Relaxed structures: Al3B5N4P4

A uniaxial stress strained Al3B5N4P4 along [100]. Positive strain is tensile. Indices refer to the conventional cell of the ordered crystal (Cm). The atoms and the rest of the lattice relaxed, so that the only stress is the imposed one.

Al3B5N4P4 (Cm), -1.5% uniaxial strain along [100], relaxed in PBE+D3(BJ) (VASP):
{"group": "Cm", "cell": {"a": 12.196, "b": 2.808, "c": 11.155, "beta": 104.47}, "sites": [["Al", "2a", 0.0187, 0.5, 0.6998], ["Al", "2a", 0.2121, 0, 0.0267], ["Al", "2a", 0.4347, 0.5, 0.0253], ["B", "2a", 0.135, 0.5, 0.2988], ["B", "2a", 0.1862, 0, 0.4932], ["B", "2a", 0.2844, 0, 0.8175], ["B", "2a", 0.3878, 0, 0.2331], ["B", "2a", 0.3909, 0.5, 0.4235], ["N", "2a", 0.1548, 0.5, 0.4294], ["N", "2a", 0.3225, 0.5, 0.8659], ["N", "2a", 0.3684, 0, 0.0987], ["N", "2a", 0.394, 0.5, 0.2965], ["P", "2a", 0.0596, 0.5, 0.9175], ["P", "2a", 0.1176, 0, 0.1911], ["P", "2a", 0.1658, 0, 0.6637], ["P", "2a", 0.3676, 0, 0.5193]]}

Al3B5N4P4 (Cm), -3% uniaxial strain along [100], relaxed in PBE+D3(BJ) (VASP):
{"group": "Cm", "cell": {"a": 12.01, "b": 2.809, "c": 11.187, "beta": 104.01}, "sites": [["Al", "2a", 0.0168, 0.5, 0.7005], ["Al", "2a", 0.2117, 0, 0.0278], ["Al", "2a", 0.4354, 0.5, 0.0249], ["B", "2a", 0.1346, 0.5, 0.2997], ["B", "2a", 0.1857, 0, 0.4931], ["B", "2a", 0.2854, 0, 0.8169], ["B", "2a", 0.3876, 0, 0.2325], ["B", "2a", 0.3915, 0.5, 0.4224], ["N", "2a", 0.1533, 0.5, 0.4297], ["N", "2a", 0.323, 0.5, 0.8658], ["N", "2a", 0.3688, 0, 0.0987], ["N", "2a", 0.394, 0.5, 0.2956], ["P", "2a", 0.0604, 0.5, 0.9177], ["P", "2a", 0.1181, 0, 0.1928], ["P", "2a", 0.1659, 0, 0.6639], ["P", "2a", 0.368, 0, 0.5179]]}

Al3B5N4P4 (Cm), -4.5% uniaxial strain along [100], relaxed in PBE+D3(BJ) (VASP):
{"group": "Cm", "cell": {"a": 11.824, "b": 2.809, "c": 11.232, "beta": 103.51}, "sites": [["Al", "2a", 0.0144, 0.5, 0.7011], ["Al", "2a", 0.211, 0, 0.0298], ["Al", "2a", 0.4359, 0.5, 0.0244], ["B", "2a", 0.1341, 0.5, 0.3012], ["B", "2a", 0.1855, 0, 0.4932], ["B", "2a", 0.2868, 0, 0.8161], ["B", "2a", 0.387, 0, 0.2316], ["B", "2a", 0.3921, 0.5, 0.4207], ["N", "2a", 0.1519, 0.5, 0.4302], ["N", "2a", 0.3236, 0.5, 0.8656], ["N", "2a", 0.3692, 0, 0.0985], ["N", "2a", 0.3935, 0.5, 0.2943], ["P", "2a", 0.0616, 0.5, 0.9179], ["P", "2a", 0.1182, 0, 0.195], ["P", "2a", 0.1664, 0, 0.6641], ["P", "2a", 0.3688, 0, 0.5161]]}

Al3B5N4P4 (Cm), -4.5% uniaxial strain along [100], other dimensions held, relaxed in PBE+D3(BJ) (VASP):
{"group": "Cm", "cell": {"a": 11.825, "b": 2.807, "c": 11.095, "beta": 104.32}, "sites": [["Al", "2a", 0.013, 0.5, 0.701], ["Al", "2a", 0.2141, 0, 0.0265], ["Al", "2a", 0.4387, 0.5, 0.0255], ["B", "2a", 0.1344, 0.5, 0.2994], ["B", "2a", 0.1811, 0, 0.4928], ["B", "2a", 0.2861, 0, 0.8156], ["B", "2a", 0.3897, 0, 0.2337], ["B", "2a", 0.3912, 0.5, 0.4234], ["N", "2a", 0.1484, 0.5, 0.4293], ["N", "2a", 0.3247, 0.5, 0.8647], ["N", "2a", 0.3722, 0, 0.0991], ["N", "2a", 0.3956, 0.5, 0.2966], ["P", "2a", 0.0615, 0.5, 0.9179], ["P", "2a", 0.122, 0, 0.1929], ["P", "2a", 0.1628, 0, 0.6638], ["P", "2a", 0.3646, 0, 0.5177]]}
